Orthorhombic Li2CdSiSe2Te2 from first principles

This crystal was built from Cu2CdSiSe2Te2 (Fmm2) by replacing Cu by Li.

We optimised the atoms and lattice with plane-wave PBEsol in VASP, keeping the symmetry. For comparison we relaxed it with the hybrid HSE06 (VASP) and the machine-learned potential MACE-MPA-0.

Computing times, on virtual CPUs of a shared Intel Xeon server
Method | k-points | One run
PBEsol (VASP) | 5×5×5 | not given
r2SCAN (GPAW) | 5×5×5 | 4.8 min on 2 CPUs
HSE06 (VASP) | 3×3×3 | not given
r2SCAN50 (VASP) | 3×3×3 | not given
MACE-MPA-0 | n/a | under 1 s on 1 CPU
One run is the wall time to compute the 8-atom cell from scratch, at fixed geometry with those k-points, plus any analysis of its bands, orbitals and charges, which differs between methods. Semilocal runs correct the energies, forces and stresses of HSE06 (VASP) and r2SCAN50 (VASP) for a coarse k-mesh, and a single run's time leaves them out.

Spin-orbit coupling is left out of the properties listed below, though the crystal holds Te. The HSE06 k-mesh is coarse, which can put its gap about 0.1 eV off.

Band gap (eV): PBEsol gives 0.90, HSE06 gives 1.82
Formation energy (eV/atom): PBEsol gives −0.624, HSE06 gives −0.776, MACE-MPA-0 gives −0.671
Volume per atom (Å³): PBEsol gives 26.44, HSE06 gives 27.06, MACE-MPA-0 gives 27.84
Bulk modulus (GPa): PBEsol gives 33, MACE-MPA-0 gives 28
Harmonic-mean hole mass (m_e): HSE06 gives 0.67
Shear modulus (GPa): PBEsol gives 12, MACE-MPA-0 gives 12

In PBEsol the gap is direct; the valence edge is mainly Te p.

At 0 K, PBEsol finds no imaginary vibration at the zone centre.

The crystal is orthorhombic (Fmm2). Its primitive cell in extended XYZ format, in Å:
8
Lattice="-7.3546 0.0974 0 -4.7893 3.5542 -4.1202 -2.5654 -3.4568 -4.1202" pbc="T T T"
Si -5.167 -1.526 -4.12
Li -6.024 1.79 -2.06
Li -13.379 1.888 -6.18
Se -6.301 -0.685 -2.3
Se -6.301 -0.685 -5.941
Cd -9.926 2.006 -4.12
Te -7.299 2.981 -4.12
Te -10.098 -0.792 -4.12

Li has 2 Se at 2.50 and 2 Te at 2.70 Å; Cd has 2 Se at 2.72 and 2 Te at 2.80 Å; Si has 2 Se at 2.30 and 2 Te at 2.51 Å.